Relaxed structures: NbWCN

The C and N atoms of NbWCN were arranged in different patterns on the sites that they share. All patterns used one cell of 16 atoms with 8 of these sites, and the atoms and the lattice relaxed.

NbWCN (Fdd2), relaxed in LDA:
{"group": "Fdd2", "cell": {"a": 5.794, "b": 11.311, "c": 10.084}, "sites": [["C", "16b", 0.0002, 0.3731, 0.4573], ["N", "16b", 0.0003, 0.1276, 0.4574], ["Nb", "16b", 0.0004, 0.25, 0.6234], ["W", "8a", 0, 0, 0.1247], ["W", "8a", 0, 0, 0.6259]]}

NbWCN (Pmm2), relaxed in LDA:
{"group": "Pmm2", "cell": {"a": 2.899, "b": 5.654, "c": 5.04}, "sites": [["C", "2h", 0.5, 0.2459, 0.3322], ["N", "2g", 0, 0.2551, 0.8379], ["Nb", "1b", 0, 0.5, 0.505], ["Nb", "1c", 0.5, 0, 0.0015], ["W", "1a", 0, 0, 0.4969], ["W", "1d", 0.5, 0.5, 0.0024]]}

NbWCN (Pmn21), relaxed in LDA:
{"group": "Pmn2_1", "cell": {"a": 2.897, "b": 5.657, "c": 5.041}, "sites": [["C", "2a", 0, 0.496, 0.1652], ["N", "2a", 0, 0.0053, 0.1644], ["Nb", "2a", 0, 0.25, 0.4968], ["W", "2a", 0, 0.7477, 0.5005]]}
